Computed properties of CaIrB (P-6m2)

The starting structure is a calculated one from the Alexandria database (agm001264667).

We optimised the atoms and lattice with plane-wave r2SCAN in our DFT code, keeping the symmetry. For comparison we relaxed it with PBEsol (our DFT code).

Computing times, on virtual CPUs of a shared AMD EPYC server
Method | k-points | One run
r2SCAN (our DFT code) | 12×12×8 | 28 s on 1 CPU
r2SCAN (VASP) | 12×12×8 | not given
PBEsol (our DFT code) | 12×12×8 | 20 s on 1 CPU
r2SCAN+rVV10 (VASP) | 12×12×8 | not given
HSE06 (our DFT code) | 10×10×7 | 65 s on 2 CPUs
HISS (our DFT code) | 10×10×7 | 55 s on 2 CPUs
RPA@r2SCAN (VASP) | n/a | not given
One run is the wall time to compute the 3-atom cell from scratch, at fixed geometry with those k-points, plus any analysis of its bands, orbitals and charges, which differs between methods. The RPA's time for a cell covers about twenty starts of its program, on the primitive cell and several k-meshes, which count as one run.

The plasma energy is the unscreened one, from the bands' slopes on the Fermi surface, which was sampled on a fine grid of its own, and not on the k-mesh. It is not the plasmon's energy, which is shifted by transitions between bands. Among metals that have been measured, Drude fits to optical data mostly come within 10% of such values for simple and noble metals. They are up to about 40% lower for transition metals and their compounds, and lower still for strongly correlated ones. The mean over directions is a root mean square, and can be far from the value in any one direction: here the values in the basal plane and along c differ by a factor of up to 2.2. Spin-orbit coupling can matter with Ir: in tests on metals with 5d elements, it lowered the plasma energy by 5% typically and 17% at most. The product ρλ of resistivity and mean free path follows from the Fermi surface alone, which was sampled on a fine grid of its own, and not on the k-mesh. It assumes one mean free path λ for all electrons, and gives neither ρ nor λ by itself. The smaller it is, the less resistivity a thin film's or wire's surfaces add. As a guide to real films it is rough: among metals that have been measured, fits to resistivity against thickness match it for some, and are larger for most, at times tenfold. The mean over directions is a harmonic one, and can be far from the value in any one direction: here the values in the basal plane and along c differ by a factor of up to 2.8. Spin-orbit coupling can matter with Ir: in tests on W and Pt, it raised ρλ by 10 to 25%.

The crystal is hexagonal (P-6m2). Its primitive cell in POSCAR format:
CaIrB
1.0
3.5796 0 0
-1.7898 3.1 0
0 0 4.5296
B Ca Ir
1 1 1
Direct
0.6667 0.3333 0.5
0 0 0
0.3333 0.6667 0.5

Property | Method and value
Formation energy (eV/atom) | r2SCAN gives −0.615, PBEsol gives −0.492
Volume per atom (Å³) | r2SCAN gives 16.75, PBEsol gives 16.45
Drude plasma energy (mean over directions), in eV | r2SCAN gives 5.03, PBEsol gives 4.84
Resistivity times mean free path, ρλ (mean over directions), in 10⁻¹⁶ Ω m² | r2SCAN gives 15.65, PBEsol gives 15.51

It has no band gap in r2SCAN. It has none in HSE06 or HISS either.

At 0 K, PBEsol finds no imaginary vibration in a supercell of 144 atoms. The RPA's numerical error is about 5 meV per atom in a crystal with a clear gap and 15 in one without, or at times three times that, so it doesn't resolve smaller differences. In RPA@r2SCAN (VASP), at the r2SCAN geometry, this crystal's formation energy from the elements is −0.460 eV/atom.